Relaxed structures from a DFT study of interstitial Au in ZnO (P63mc)

They can include metastable forms and reference structures, such as a clean host or a free molecule. Learned potentials proposed many of the starting structures, and made any amorphous part.

A periodic cell (AuO36Zn36, charge +3), relaxed in r2SCAN:
73
Lattice="9.7064 0 0 4.8532 8.406 0 0 0 10.4233" pbc="T T T"
Zn 3.21 1.765 0.045
Zn 6.501 1.757 0.039
Zn 4.865 4.487 0.004
Zn 9.711 7.481 0.019
Zn 9.706 2.236 0.115
Au 4.86 8.226 0.86
O 8.055 4.788 1.949
O 11.362 4.786 1.949
O 3.203 1.855 1.989
O 6.499 1.851 1.984
O 4.859 4.668 1.971
O 9.71 7.525 1.977
O 9.703 2.107 2.093
O 6.271 7.585 2.183
O 13.155 7.58 2.165
Zn 8.048 6.643 2.542
Zn 11.369 6.641 2.543
Zn 4.849 0.991 2.626
Zn 3.209 3.735 2.552
Zn 6.503 3.73 2.551
Zn 9.707 3.992 2.665
Zn 1.611 1.138 2.813
Zn 8.087 1.129 2.805
Zn 4.854 6.323 2.949
O 3.218 3.72 4.516
O 6.51 3.71 4.516
O 8.054 6.608 4.519
O 11.382 6.612 4.516
O 4.859 1.01 4.585
O 9.718 3.845 4.611
O 1.6 0.995 4.737
O 8.123 0.991 4.729
O 4.865 6.498 4.884
Zn 8.053 4.729 5.144
Zn 11.383 4.734 5.146
Zn 9.719 7.525 5.068
Zn 4.867 4.498 5.172
Zn 3.264 1.91 5.281
Zn 6.462 1.901 5.284
Zn 9.713 2.012 5.27
Zn 6.512 7.536 5.267
Zn 12.925 7.537 5.273
O 9.71 7.514 7.042
O 4.857 4.437 7.12
O 8.056 4.63 7.117
O 11.363 4.632 7.118
O 3.212 1.813 7.261
O 6.495 1.808 7.261
O 9.702 1.9 7.259
O 12.925 7.447 7.327
O 6.495 7.454 7.326
Zn 4.857 6.328 7.393
Zn 9.708 3.793 7.749
Zn 8.232 6.464 7.655
Zn 11.188 6.466 7.666
Zn 4.85 0.909 7.827
Zn 1.579 0.968 7.773
Zn 8.123 0.961 7.791
Zn 3.211 3.686 7.857
Zn 6.499 3.682 7.854
O 4.867 6.192 9.45
Zn 6.496 7.195 9.539
Zn 12.935 7.177 9.558
O 9.709 3.883 9.715
O 8.208 6.495 9.673
O 11.216 6.496 9.68
O 4.851 0.92 9.8
O 3.184 3.62 9.828
O 6.535 3.613 9.824
O 1.435 0.77 9.977
O 8.27 0.771 9.96
Zn 8.057 4.697 10.416
Zn 11.362 4.694 10.417

A periodic cell (AuO36Zn36, charge +1), relaxed in r2SCAN:
73
Lattice="9.7064 0 0 4.8532 8.406 0 0 0 10.4233" pbc="T T T"
Zn 9.733 7.459 -0.001
O 10.064 2.083 1.806
O 12.957 7.034 1.795
Au 8.985 0.4 1.926
O 6.318 1.967 1.95
O 3.266 1.909 1.95
O 4.852 4.635 1.95
O 8.121 4.655 1.978
O 11.33 4.676 1.963
O 6.586 7.421 1.972
O 9.747 7.474 1.979
Zn 1.786 0.895 2.637
Zn 4.762 0.906 2.57
Zn 3.226 3.757 2.586
Zn 6.467 3.841 2.572
Zn 9.736 3.793 2.633
Zn 4.99 6.421 2.642
Zn 8.174 6.5 2.617
Zn 11.301 6.501 2.629
Zn 7.348 1.365 3.333
O 1.657 0.93 4.586
O 4.92 0.958 4.564
O 3.263 3.743 4.564
O 6.5 3.701 4.567
O 9.725 3.727 4.59
O 4.897 6.537 4.591
O 8.142 6.528 4.581
O 11.365 6.566 4.586
O 8.023 0.996 4.991
Zn 3.267 1.887 5.204
Zn 4.871 4.669 5.211
Zn 8.108 4.669 5.222
Zn 11.355 4.682 5.192
Zn 6.532 7.463 5.208
Zn 9.74 7.49 5.218
Zn 9.792 1.886 5.264
Zn 12.995 7.43 5.263
Zn 6.278 2.006 5.539
O 11.359 4.659 7.148
O 3.282 1.866 7.166
O 9.761 1.874 7.225
O 4.889 4.643 7.171
O 8.091 4.666 7.179
O 12.97 7.435 7.226
O 6.518 7.457 7.163
O 9.715 7.484 7.175
O 6.445 1.89 7.409
Zn 1.672 0.91 7.778
Zn 8.124 0.921 7.755
Zn 3.256 3.731 7.809
Zn 9.73 3.764 7.769
Zn 4.911 6.516 7.774
Zn 8.12 6.525 7.825
Zn 11.314 6.515 7.768
Zn 4.819 0.892 7.911
Zn 6.497 3.792 7.916
O 1.687 0.914 9.744
O 8.136 0.926 9.734
O 9.734 3.8 9.73
O 4.933 6.519 9.74
O 11.299 6.517 9.729
O 3.256 3.748 9.777
O 8.125 6.535 9.788
O 4.88 0.927 9.86
O 6.509 3.738 9.865
Zn 9.793 1.933 10.207
Zn 12.953 7.389 10.195
Zn 6.536 1.843 10.391
Zn 3.26 1.89 10.409
Zn 4.87 4.675 10.41
Zn 8.133 4.682 10.421
Zn 11.353 4.68 10.422
Zn 6.517 7.472 10.41

A periodic cell (AuO36Zn36, charge +2, atomic moments summing to 0.9 μB), relaxed in r2SCAN:
73
Lattice="9.7064 0 0 4.8532 8.406 0 0 0 10.4233" pbc="T T T"
Zn 9.707 1.864 0.012
Zn 4.867 4.649 0.022
Zn 9.714 7.479 0.003
Au 4.82 7.399 0.954
O 3.208 1.831 1.955
O 6.498 1.825 1.957
O 9.705 1.877 1.992
O 4.861 4.645 2.024
O 8.081 4.699 1.956
O 11.34 4.704 1.96
O 9.704 7.451 1.97
O 6.324 7.438 2.501
O 13.087 7.438 2.523
Zn 4.849 0.933 2.558
Zn 3.207 3.696 2.559
Zn 6.508 3.69 2.56
Zn 9.711 3.775 2.55
Zn 8.079 6.532 2.608
Zn 11.325 6.537 2.614
Zn 1.614 0.994 2.697
Zn 8.09 0.993 2.701
Zn 4.854 6.181 3.204
O 4.858 0.983 4.521
O 3.245 3.774 4.53
O 6.482 3.768 4.531
O 9.717 3.796 4.515
O 8.096 6.557 4.594
O 11.325 6.56 4.601
O 1.637 1.008 4.667
O 8.086 1.004 4.675
O 4.865 6.522 5.091
Zn 9.709 7.539 5.126
Zn 3.284 1.926 5.204
Zn 6.438 1.92 5.204
Zn 9.715 1.966 5.177
Zn 8.1 4.674 5.178
Zn 11.336 4.674 5.178
Zn 6.563 7.565 5.245
Zn 12.873 7.556 5.24
Zn 4.865 4.488 5.32
O 9.707 1.933 7.135
O 11.331 4.627 7.149
O 9.707 7.541 7.096
O 3.288 1.925 7.164
O 6.42 1.927 7.164
O 4.854 4.598 7.25
O 8.087 4.628 7.15
O 6.552 7.536 7.312
O 12.873 7.523 7.316
Zn 4.869 6.514 7.378
Zn 1.632 1.098 7.678
Zn 8.074 1.096 7.667
Zn 8.211 6.471 7.67
Zn 11.197 6.468 7.672
Zn 4.854 0.958 7.824
Zn 9.708 3.752 7.84
Zn 3.22 3.746 7.882
Zn 6.486 3.747 7.882
O 4.876 6.47 9.484
Zn 12.803 7.519 9.527
Zn 6.622 7.544 9.572
O 1.629 1.032 9.692
O 8.087 1.012 9.684
O 8.174 6.496 9.694
O 11.244 6.487 9.693
O 4.861 0.927 9.793
O 6.482 3.749 9.842
O 9.713 3.725 9.798
O 3.248 3.757 9.842
Zn 3.255 1.878 10.412
Zn 6.474 1.869 10.414
Zn 8.113 4.673 10.416
Zn 11.319 4.665 10.421

A periodic cell (AuO36Zn36, charge +1), relaxed in r2SCAN:
73
Lattice="9.7064 0 0 4.8532 8.406 0 0 0 10.4233" pbc="T T T"
Zn 9.682 1.87 0.005
Zn 3.235 1.8 0.052
Zn 11.251 4.728 0.05
O 6.452 1.761 1.908
O 8.19 4.725 1.921
O 6.559 7.546 1.928
O 12.835 7.518 1.905
O 3.246 1.865 2.001
O 9.68 1.861 1.979
O 11.316 4.696 1.999
O 9.701 7.477 1.962
O 4.953 4.731 2.072
Zn 6.672 3.608 2.28
Zn 4.834 6.775 2.28
Zn 3.25 3.757 2.43
Zn 4.835 0.916 2.621
Zn 8.071 0.927 2.641
Zn 1.615 0.978 2.622
Zn 9.735 3.723 2.62
Zn 11.294 6.545 2.622
Zn 8.101 6.554 2.613
Zn 5.409 4.992 4.098
O 6.707 3.654 4.321
O 4.898 6.788 4.32
O 3.149 3.696 4.414
O 4.839 0.948 4.591
O 8.053 0.917 4.599
O 1.607 0.977 4.585
O 9.729 3.724 4.581
O 8.069 6.536 4.589
O 11.323 6.531 4.592
Zn 3.22 1.841 5.23
Zn 6.449 1.91 5.195
Zn 9.669 1.864 5.193
Zn 8.148 4.666 5.214
Zn 11.279 4.682 5.228
Zn 12.967 7.437 5.195
Zn 6.488 7.539 5.215
Zn 9.712 7.483 5.191
Au 4.209 4.308 6.045
O 3.157 1.851 7.234
O 6.428 1.885 7.173
O 9.655 1.855 7.163
O 11.26 4.63 7.232
O 8.04 4.655 7.173
O 12.935 7.438 7.174
O 6.423 7.458 7.176
O 9.681 7.468 7.155
Zn 1.532 0.912 7.814
Zn 4.81 0.924 7.778
Zn 8.041 0.914 7.752
Zn 9.633 3.699 7.813
Zn 8.064 6.535 7.763
Zn 11.288 6.524 7.776
O 4.867 4.685 7.893
Zn 6.544 3.67 7.953
Zn 4.832 6.641 7.963
Zn 2.968 3.592 8.146
O 4.825 0.924 9.749
O 8.092 0.951 9.721
O 11.293 6.54 9.747
O 8.097 6.562 9.729
O 1.602 0.977 9.777
O 9.72 3.725 9.776
O 6.526 3.715 9.947
O 3.198 3.73 10.043
O 4.853 6.613 9.956
Zn 6.457 1.795 10.367
Zn 4.881 4.694 10.375
Zn 8.156 4.728 10.38
Zn 6.539 7.53 10.389
Zn 9.7 7.479 10.417
Zn 12.861 7.52 10.364

A periodic cell (AuO70Zn70, charge +1), relaxed in r2SCAN:
141
Lattice="9.7064 5.604 -5.2116 3.2355 11.208 5.2116 11.3242 -2.802 5.2116" pbc="T T T"
O 8.092 4.674 -3.204
O 11.337 4.675 -3.223
O 9.724 7.495 -3.244
Zn 6.481 3.742 -2.573
Zn 9.719 3.726 -2.64
Zn 11.319 6.547 -2.603
Zn 8.108 6.559 -2.639
O 12.761 9.236 -0.783
O 9.727 3.696 -0.663
O 8.112 6.557 -0.666
O 1.615 0.942 -0.632
O 6.492 3.742 -0.569
O 12.976 3.744 -0.599
O 16.182 3.727 -0.581
O 11.293 6.497 -0.627
O 17.788 6.538 -0.575
O 14.567 6.559 -0.603
O 9.653 9.341 -0.627
O 11.343 12.141 -0.602
O 12.936 14.942 -0.578
Zn 6.494 1.83 -0.063
Zn 8.158 4.698 -0.086
Zn 6.525 7.526 -0.081
Zn 3.233 1.85 -0.014
Zn 9.691 1.865 0.046
Zn 11.323 4.628 -0.008
Zn 4.889 4.694 0.017
Zn 14.588 4.686 0.031
Zn 17.799 4.666 0.029
Zn 12.9 7.379 0.021
Zn 9.714 7.48 0.013
Zn 16.173 7.529 -0.003
Zn 8.05 10.3 -0.007
Zn 11.223 10.287 0.022
Zn 12.986 13.048 -0.004
Zn 12.981 1.893 0.081
Au 13.865 9.875 0.787
O 6.479 1.763 1.918
O 8.199 4.715 1.896
O 6.559 7.55 1.899
O 4.86 -0.935 2.012
O 3.246 1.857 1.965
O 9.678 1.861 2.019
O 12.962 1.87 2.047
O 16.182 1.874 2.044
O 11.34 4.648 1.965
O 1.609 4.696 1.966
O 14.578 4.697 2.011
O 17.79 4.679 2.007
O 12.881 7.439 2.026
O 9.716 7.482 1.988
O 16.169 7.518 1.968
O 19.413 7.494 1.986
O 11.262 10.248 2.026
O 8.074 10.305 1.965
O 17.809 10.282 1.991
O 9.737 13.086 2.012
O 12.975 13.056 1.967
O 16.186 13.096 1.99
O 4.949 4.73 2.108
Zn 6.694 3.607 2.319
Zn 4.846 6.8 2.321
Zn 3.231 3.739 2.465
Zn 4.846 0.929 2.63
Zn 11.319 0.927 2.601
Zn 9.749 3.723 2.632
Zn 12.957 3.749 2.608
Zn 16.181 3.747 2.64
Zn 8.1 6.548 2.592
Zn 11.276 6.479 2.637
Zn 14.559 6.578 2.602
Zn 17.787 6.561 2.572
Zn 21.025 6.551 2.608
Zn 9.629 9.335 2.637
Zn 19.426 9.347 2.642
Zn 6.477 9.388 2.631
O 14.596 10.301 2.584
Zn 11.357 12.132 2.603
Zn 8.105 12.156 2.606
Zn 16.185 14.965 2.639
Zn 8.093 0.9 2.673
Zn 14.569 0.945 2.686
Zn 16.284 9.316 2.739
Zn 17.784 12.142 2.651
Zn 14.588 12.255 2.738
Zn 12.678 9.195 2.913
Zn 5.468 5.026 4.131
O 6.753 3.673 4.347
O 4.936 6.814 4.348
O 17.769 6.581 4.548
O 9.705 -1.865 4.608
O 11.328 0.935 4.58
O 9.78 3.725 4.595
O 12.947 3.742 4.578
O 16.19 3.757 4.643
O 8.067 6.53 4.577
O 11.306 6.529 4.611
O 14.545 6.582 4.577
O 9.688 9.334 4.611
O 6.493 9.416 4.594
O 19.431 9.373 4.615
O 11.354 12.112 4.579
O 8.094 12.151 4.576
O 17.802 12.153 4.621
O 21.024 12.154 4.631
O 14.593 0.957 4.676
O 16.233 9.34 4.704
O 14.584 12.197 4.704
O 12.893 9.314 4.792
Zn 14.534 4.713 5.149
Zn 11.327 -0.928 5.199
Zn 9.717 1.857 5.22
Zn 12.924 1.881 5.198
Zn 8.21 4.674 5.247
Zn 9.693 7.469 5.234
Zn 6.529 7.582 5.246
Zn 4.844 10.295 5.223
Zn 14.575 10.288 5.197
Zn 21.055 10.293 5.244
Zn 22.646 13.086 5.239
Zn 11.359 4.669 5.261
Zn 12.922 7.414 5.306
Zn 16.163 7.466 5.252
Zn 8.102 10.312 5.255
Zn 11.263 10.29 5.307
Zn 17.829 10.307 5.291
Zn 19.413 13.078 5.27
O 14.467 4.737 7.13
O 11.32 4.685 7.227
O 9.682 7.463 7.207
O 16.155 7.456 7.225
O 14.551 10.273 7.202
O 12.909 7.465 7.262
O 11.296 10.258 7.263
O 17.803 10.298 7.258
Zn 12.927 3.743 7.845
Zn 12.941 9.346 7.835
Zn 16.166 9.343 7.81
Zn 11.29 6.543 7.87
Zn 14.53 6.568 7.881
Zn 9.688 9.315 7.87

A periodic cell (AuO36Zn36, charge +1), relaxed in HSE06:
73
Lattice="9.7064 0 0 4.8532 8.406 0 0 0 10.4233" pbc="T T T"
Zn 3.231 1.797 0.051
Zn 11.25 4.719 0.05
O 6.46 1.772 1.915
O 8.187 4.723 1.92
O 6.557 7.546 1.921
O 12.846 7.524 1.915
O 3.248 1.862 2.003
O 9.687 1.866 1.978
O 11.317 4.698 2.003
O 9.704 7.48 1.967
O 4.942 4.73 2.064
Zn 6.663 3.619 2.284
Zn 4.841 6.774 2.284
Zn 3.243 3.75 2.438
Zn 4.846 0.92 2.625
Zn 8.078 0.936 2.643
Zn 1.615 0.974 2.622
Zn 9.731 3.728 2.622
Zn 8.103 6.556 2.606
Zn 11.3 6.553 2.626
Zn 5.366 4.975 4.072
O 6.688 3.666 4.326
O 4.893 6.775 4.327
O 3.172 3.708 4.436
O 4.842 0.946 4.596
O 8.056 0.924 4.602
O 1.608 0.97 4.587
O 9.724 3.724 4.587
O 8.069 6.536 4.585
O 11.32 6.536 4.597
Zn 3.218 1.835 5.219
Zn 6.449 1.911 5.193
Zn 9.674 1.859 5.198
Zn 8.133 4.665 5.21
Zn 11.278 4.685 5.218
Zn 12.961 7.445 5.193
Zn 6.481 7.527 5.21
Zn 9.705 7.481 5.197
Au 4.185 4.295 6.076
O 3.166 1.852 7.23
O 6.433 1.891 7.175
O 9.662 1.852 7.168
O 11.266 4.633 7.229
O 8.047 4.658 7.174
O 12.934 7.443 7.175
O 6.431 7.458 7.175
O 9.689 7.472 7.163
Zn 1.548 0.91 7.805
Zn 4.817 0.93 7.787
Zn 8.043 0.918 7.751
Zn 9.641 3.702 7.805
Zn 8.073 6.539 7.766
Zn 11.294 6.524 7.787
Zn 6.54 3.684 7.942
O 4.859 4.686 7.872
Zn 4.835 6.641 7.944
Zn 2.966 3.591 8.146
O 8.088 0.945 9.724
O 8.1 6.556 9.736
O 4.828 0.925 9.761
O 1.603 0.97 9.773
O 9.72 3.721 9.773
O 11.294 6.537 9.761
O 6.524 3.714 9.94
O 4.851 6.611 9.942
O 3.196 3.725 10.037
Zn 4.879 4.696 10.345
Zn 6.461 1.796 10.371
Zn 9.681 1.864 10.422
Zn 8.154 4.718 10.379
Zn 6.536 7.522 10.38
Zn 9.699 7.479 10.417
Zn 12.865 7.516 10.372

A periodic cell (AuO36Zn36, charge +3), relaxed in HSE06:
73
Lattice="9.7064 0 0 4.8532 8.406 0 0 0 10.4233" pbc="T T T"
Zn 6.499 1.757 0.049
Zn 4.861 4.493 0.007
Zn 9.711 7.472 0.008
Zn 3.219 1.762 0.052
Zn 9.707 2.24 0.106
Au 4.857 8.241 0.849
O 3.21 1.865 1.996
O 6.501 1.861 1.994
O 4.859 4.673 1.979
O 8.054 4.786 1.953
O 11.363 4.785 1.951
O 9.709 7.53 1.969
O 9.705 2.106 2.085
O 6.245 7.603 2.146
O 13.179 7.596 2.137
Zn 8.05 6.642 2.536
Zn 11.366 6.64 2.535
Zn 4.854 0.993 2.633
Zn 3.214 3.747 2.566
Zn 6.499 3.741 2.567
Zn 9.708 3.987 2.662
Zn 1.616 1.146 2.807
Zn 8.09 1.137 2.804
Zn 4.857 6.339 2.935
O 3.218 3.716 4.53
O 6.505 3.711 4.532
O 8.048 6.605 4.516
O 11.379 6.605 4.513
O 4.86 1.001 4.593
O 9.713 3.834 4.609
O 1.599 0.989 4.729
O 8.119 0.984 4.726
O 4.861 6.495 4.872
Zn 8.054 4.725 5.147
Zn 11.373 4.725 5.147
Zn 9.715 7.515 5.069
Zn 4.863 4.499 5.182
Zn 3.262 1.901 5.28
Zn 6.461 1.896 5.284
Zn 9.71 2.001 5.27
Zn 6.507 7.529 5.259
Zn 12.92 7.527 5.262
O 9.709 7.512 7.045
O 4.857 4.446 7.13
O 8.057 4.634 7.123
O 11.361 4.634 7.123
O 3.215 1.816 7.264
O 6.5 1.813 7.267
O 9.707 1.901 7.263
O 12.927 7.448 7.326
O 6.492 7.45 7.328
Zn 4.856 6.328 7.409
Zn 9.709 3.798 7.747
Zn 8.23 6.467 7.65
Zn 11.19 6.469 7.651
Zn 4.856 0.91 7.83
Zn 1.583 0.964 7.756
Zn 8.13 0.96 7.776
Zn 3.213 3.688 7.862
Zn 6.499 3.686 7.862
O 4.862 6.209 9.469
Zn 6.498 7.193 9.527
Zn 12.929 7.182 9.537
O 9.71 3.882 9.716
O 8.203 6.489 9.667
O 11.22 6.491 9.667
O 4.856 0.914 9.806
O 3.185 3.618 9.835
O 6.533 3.614 9.835
O 1.417 0.747 10
O 8.297 0.747 9.989
Zn 8.059 4.697 10.42
Zn 11.362 4.696 10.418

A periodic cell (AuO36Zn36, charge +3), relaxed in DD-RSH-CAM:
73
Lattice="9.7064 0 0 4.8532 8.406 0 0 0 10.4233" pbc="T T T"
Zn 4.86 4.517 0.001
Zn 9.711 7.464 0.002
Zn 3.229 1.775 0.058
Zn 6.486 1.773 0.056
Zn 9.709 2.223 0.098
Au 4.86 8.241 0.853
O 3.216 1.867 1.999
O 6.496 1.866 1.998
O 4.858 4.675 1.981
O 8.057 4.785 1.956
O 11.361 4.784 1.955
O 9.71 7.519 1.971
O 9.707 2.092 2.084
O 6.231 7.608 2.139
O 13.191 7.604 2.133
Zn 8.053 6.636 2.547
Zn 11.364 6.633 2.547
Zn 4.856 0.984 2.629
Zn 3.219 3.75 2.568
Zn 6.495 3.748 2.569
Zn 9.709 3.966 2.653
Zn 1.621 1.138 2.8
Zn 8.088 1.133 2.798
Zn 4.857 6.352 2.926
O 3.22 3.717 4.533
O 6.5 3.713 4.534
O 8.051 6.596 4.525
O 11.374 6.596 4.523
O 4.859 0.99 4.59
O 9.712 3.827 4.602
O 1.603 0.983 4.729
O 8.114 0.98 4.727
O 4.859 6.498 4.87
Zn 9.713 7.512 5.084
Zn 4.86 4.51 5.187
Zn 8.057 4.711 5.152
Zn 11.369 4.711 5.153
Zn 3.264 1.899 5.268
Zn 6.456 1.896 5.272
Zn 9.71 1.992 5.26
Zn 6.506 7.521 5.255
Zn 12.919 7.52 5.26
O 4.857 4.457 7.132
O 8.061 4.631 7.127
O 11.358 4.63 7.127
O 9.71 7.508 7.056
O 3.221 1.82 7.256
O 6.495 1.817 7.259
O 9.708 1.9 7.253
O 6.495 7.454 7.336
O 12.926 7.452 7.337
Zn 4.857 6.334 7.426
Zn 1.589 0.971 7.733
Zn 8.125 0.968 7.75
Zn 8.229 6.463 7.655
Zn 11.192 6.464 7.656
Zn 4.857 0.91 7.83
Zn 9.709 3.793 7.756
Zn 3.217 3.687 7.858
Zn 6.496 3.686 7.858
O 4.861 6.232 9.47
Zn 6.502 7.217 9.512
Zn 12.923 7.209 9.518
O 9.71 3.876 9.726
O 8.198 6.488 9.664
O 11.224 6.489 9.664
O 4.856 0.911 9.81
O 3.188 3.625 9.835
O 6.529 3.623 9.834
O 1.406 0.743 10.015
O 8.308 0.742 10.007
Zn 8.061 4.7 10.419
Zn 11.36 4.699 10.418

A periodic cell (AuO36Zn36, charge +2, net moment 1 μB), relaxed in DD-RSH-CAM:
73
Lattice="9.7064 0 0 4.8532 8.406 0 0 0 10.4233" pbc="T T T"
Zn 3.26 1.884 -0.001
Zn 4.891 4.635 0.012
Au 4.283 7.215 1.001
O 3.219 1.833 1.967
O 6.51 1.819 1.958
O 9.698 1.872 1.965
O 4.89 4.634 2.045
O 8.104 4.662 1.956
O 11.363 4.714 1.962
O 9.739 7.45 1.966
O 6.345 7.399 2.28
Zn 9.744 3.757 2.544
Zn 4.86 0.931 2.561
Zn 1.596 0.976 2.618
Zn 3.233 3.704 2.573
Zn 6.523 3.676 2.57
Zn 8.161 6.484 2.575
Zn 8.105 1.04 2.746
Zn 11.308 6.518 2.699
O 13.071 7.46 2.724
Zn 5.007 6.199 3.196
O 4.851 0.965 4.527
O 3.248 3.751 4.548
O 6.474 3.773 4.544
O 9.714 3.781 4.511
O 8.067 6.558 4.543
O 1.633 0.957 4.591
O 8.09 1.029 4.721
O 11.293 6.539 4.681
O 4.9 6.505 5.076
Zn 9.675 7.527 5.148
Zn 3.257 1.893 5.186
Zn 6.42 1.92 5.192
Zn 9.753 1.953 5.171
Zn 11.333 4.642 5.183
Zn 8.101 4.675 5.176
Zn 12.897 7.539 5.153
Zn 4.855 4.488 5.339
Zn 6.579 7.562 5.302
O 9.755 1.949 7.127
O 9.668 7.537 7.112
O 3.271 1.919 7.156
O 6.405 1.945 7.152
O 11.341 4.623 7.15
O 8.101 4.66 7.155
O 4.856 4.624 7.269
O 6.54 7.539 7.326
O 12.89 7.537 7.273
Zn 4.876 6.531 7.397
Zn 8.086 1.149 7.581
Zn 11.186 6.472 7.591
Zn 4.847 0.965 7.817
Zn 1.644 1.078 7.752
Zn 9.718 3.767 7.837
Zn 8.177 6.494 7.752
Zn 3.228 3.741 7.874
Zn 6.497 3.763 7.867
Zn 12.779 7.59 9.309
O 8.092 1.061 9.603
O 11.259 6.51 9.626
O 4.903 6.557 9.626
O 1.634 1.016 9.744
O 4.868 0.939 9.794
O 9.737 3.75 9.801
O 3.264 3.762 9.841
O 6.497 3.752 9.831
O 8.165 6.518 9.75
Zn 6.579 7.53 9.761
Zn 6.492 1.867 10.402
Zn 9.698 1.879 10.402
Zn 8.123 4.669 10.413
Zn 11.346 4.706 10.407
Zn 9.748 7.484 10.408

A periodic cell (AuO36Zn36, charge +1), relaxed in DD-RSH-CAM:
73
Lattice="9.7064 0 0 4.8532 8.406 0 0 0 10.4233" pbc="T T T"
Zn 3.232 1.794 0.051
Zn 11.249 4.718 0.052
O 6.466 1.781 1.916
O 8.182 4.718 1.92
O 6.552 7.543 1.92
O 12.855 7.526 1.918
O 3.248 1.853 2.004
O 9.692 1.869 1.976
O 11.31 4.702 2.005
O 9.704 7.481 1.965
O 4.926 4.723 2.06
Zn 6.651 3.63 2.296
Zn 4.843 6.764 2.295
Zn 3.221 3.737 2.433
Zn 4.855 0.921 2.623
Zn 8.081 0.94 2.636
Zn 1.614 0.967 2.624
Zn 9.725 3.731 2.624
Zn 8.104 6.556 2.602
Zn 11.304 6.56 2.623
Zn 5.277 4.926 4.04
O 6.662 3.681 4.33
O 4.892 6.748 4.33
O 3.209 3.73 4.447
O 4.848 0.948 4.598
O 8.066 0.932 4.6
O 1.614 0.967 4.591
O 9.723 3.73 4.592
O 8.072 6.538 4.583
O 11.325 6.542 4.599
Zn 3.222 1.837 5.207
Zn 6.46 1.913 5.185
Zn 9.684 1.864 5.2
Zn 8.117 4.666 5.198
Zn 11.283 4.689 5.207
Zn 6.473 7.515 5.198
Zn 9.704 7.481 5.196
Zn 12.965 7.457 5.186
Au 4.179 4.292 6.089
O 3.173 1.858 7.226
O 6.438 1.895 7.175
O 9.671 1.856 7.17
O 11.275 4.635 7.225
O 8.047 4.658 7.173
O 12.938 7.446 7.176
O 6.432 7.456 7.173
O 9.693 7.474 7.164
Zn 1.56 0.909 7.799
Zn 4.823 0.933 7.79
Zn 8.051 0.923 7.753
Zn 9.647 3.711 7.799
Zn 8.075 6.54 7.768
Zn 11.299 6.526 7.791
Zn 6.539 3.69 7.947
O 4.85 4.68 7.897
Zn 4.838 6.639 7.947
Zn 2.963 3.589 8.16
O 8.09 0.944 9.727
O 8.1 6.553 9.739
O 4.833 0.928 9.766
O 1.606 0.963 9.771
O 9.718 3.726 9.771
O 11.299 6.538 9.766
O 6.524 3.714 9.945
O 4.851 6.611 9.945
O 3.189 3.719 10.049
Zn 4.873 4.693 10.325
Zn 6.466 1.799 10.376
Zn 9.688 1.867 10.413
Zn 8.152 4.715 10.382
Zn 6.534 7.518 10.381
Zn 9.7 7.479 10.41
Zn 12.87 7.517 10.378

A periodic cell (AuO36Zn36, charge +2, net moment 1 μB), relaxed in HSE06:
73
Lattice="9.7064 0 0 4.8532 8.406 0 0 0 10.4233" pbc="T T T"
Au 13.821 7.175 0.974
O 6.496 1.842 1.958
O 3.229 1.853 1.961
O 9.695 1.862 1.963
O 4.89 4.668 1.999
O 8.102 4.667 1.958
O 11.356 4.711 1.964
O 6.363 7.416 1.965
O 9.719 7.463 1.963
Zn 1.61 0.939 2.576
Zn 4.855 0.938 2.574
Zn 3.241 3.72 2.578
Zn 6.52 3.693 2.575
Zn 9.738 3.749 2.556
Zn 8.127 6.51 2.564
Zn 11.258 6.508 2.72
O 12.976 7.501 2.697
Zn 8.091 1.077 2.764
Zn 5.128 6.257 3.09
O 1.636 0.947 4.539
O 4.845 0.959 4.537
O 3.254 3.744 4.548
O 6.469 3.781 4.545
O 9.706 3.771 4.521
O 8.062 6.551 4.521
O 8.092 1.026 4.742
O 11.284 6.538 4.702
O 4.904 6.52 4.938
Zn 12.916 7.521 5.139
Zn 3.241 1.884 5.196
Zn 6.408 1.927 5.189
Zn 9.78 1.936 5.176
Zn 11.334 4.629 5.174
Zn 8.099 4.686 5.188
Zn 9.652 7.521 5.167
Zn 4.848 4.548 5.316
Zn 6.572 7.561 5.279
O 9.796 1.924 7.14
O 11.348 4.607 7.142
O 9.648 7.523 7.136
O 3.253 1.891 7.168
O 6.407 1.938 7.154
O 8.11 4.676 7.168
O 6.529 7.524 7.237
O 4.858 4.648 7.26
O 12.9 7.523 7.27
Zn 8.104 1.16 7.541
Zn 4.91 6.542 7.541
Zn 11.168 6.45 7.558
Zn 1.654 0.988 7.831
Zn 4.845 0.956 7.816
Zn 6.505 3.767 7.847
Zn 9.72 3.755 7.83
Zn 8.111 6.523 7.819
Zn 3.235 3.722 7.851
Zn 12.715 7.638 9.273
O 8.109 1.077 9.603
O 11.264 6.494 9.626
O 4.943 6.567 9.655
O 4.893 0.937 9.793
O 1.655 0.966 9.809
O 9.757 3.74 9.796
O 3.276 3.758 9.822
O 6.516 3.753 9.812
O 8.163 6.521 9.794
Zn 6.628 7.521 10.288
Zn 3.285 1.888 10.419
Zn 6.502 1.881 10.407
Zn 9.723 1.876 10.405
Zn 4.906 4.636 10.394
Zn 8.147 4.657 10.414
Zn 11.362 4.69 10.412
Zn 9.761 7.485 10.413
